Na4C4P3N (Pmm2)

Na4C4P3N was modelled from NaCN (Pmmn) by replacing 75% of the N by P in an ordered pattern, then rearranging the P and N atoms into a pattern of space group Aem2.

HSE06: hybrid DFT (VASP), gave the structure
r2SCAN: meta-GGA DFT (VASP), relaxed for itself
MACE-MPA-0: machine-learned potential, relaxed for itself
CAM-B3LYP: hybrid DFT (VASP), at the HSE06 geometry

Computing times, on virtual CPUs of a shared Intel Xeon server
Method | k-points | One run
HSE06 (VASP) | 2×2×2 | 5.9 min on 16 CPUs
r2SCAN (VASP) | 3×3×3 | 9.4 min on 2 CPUs
mBJ (VASP) | 3×3×3 | 29 min on 2 CPUs
CAM-B3LYP (VASP) | 2×2×2 | 3.2 min on 16 CPUs
MACE-MPA-0 | n/a | under 1 s on 1 CPU
One run is the wall time to compute the 24-atom cell from scratch, at fixed geometry with those k-points, plus any analysis of its bands, orbitals and charges, which differs between methods. Semilocal runs correct the energies, forces and stresses of HSE06 (VASP) for a coarse k-mesh, and a single run's time leaves them out.

The formation energy's elemental references include diamond-cubic C and orthorhombic P. CAM-B3LYP is a long-range-corrected hybrid that was made for molecules, and leaves out a solid's screening. CAM-B3LYP typically makes a semiconductor's gap 2.5 eV too wide. The HSE06 k-mesh is coarse, which can put its gap about 0.05 eV off.

data_Na4C4P3N
_symmetry_space_group_name_H-M 'Pmm2'
_symmetry_Int_Tables_number 25
_cell_length_a 5.564
_cell_length_b 8.485
_cell_length_c 5.317
_cell_angle_alpha 90
_cell_angle_beta 90
_cell_angle_gamma 90
loop_
_atom_site_label
_atom_site_fract_x
_atom_site_fract_y
_atom_site_fract_z
C1 0 0 0.4388
C2 0 0.5 0.2547
C3 0.5 0.2867 0.6379
P1 0 0 0.1419
N1 0 0.5 0.0347
P2 0.5 0.2112 0.9085
Na1 0.5 0.5 0.3024
Na2 0.5 0 0.4333
Na3 0 0.291 0.6507

At 0 K, MACE-MPA-0 finds a vibration that is very soft or unstable. In HSE06 it is unstable against its elements.

Band gap (eV): HSE06 gives 3.14, r2SCAN gives 2.09, CAM-B3LYP gives 6.31
Formation energy (eV/atom): HSE06 gives 0.428, r2SCAN gives 0.300, MACE-MPA-0 gives 0.416
Volume per atom (Å³): HSE06 gives 20.92, r2SCAN gives 20.11, MACE-MPA-0 gives 20.12
Harmonic-mean electron mass (m_e): r2SCAN gives 1.212

In HSE06 the valence edge is mainly C p and P p.